Relaxed structures: TlBr

In TlBr, every Tl atom was replaced by Ag, In or Cs. Each began in the structure of TlBr, and the atoms and the lattice relaxed within its symmetry.

AgBr (Pm-3m), unstable to distortion according to a learned potential, relaxed in PBEsol (GPAW):
{"group": "Pm-3m", "cell": {"a": 3.495}, "sites": [["Ag", "1a", 0, 0, 0], ["Br", "1b", 0.5, 0.5, 0.5]]}

InBr (Pm-3m), unstable to distortion according to a learned potential, relaxed in PBEsol (GPAW):
{"group": "Pm-3m", "cell": {"a": 3.869}, "sites": [["Br", "1b", 0.5, 0.5, 0.5], ["In", "1a", 0, 0, 0]]}
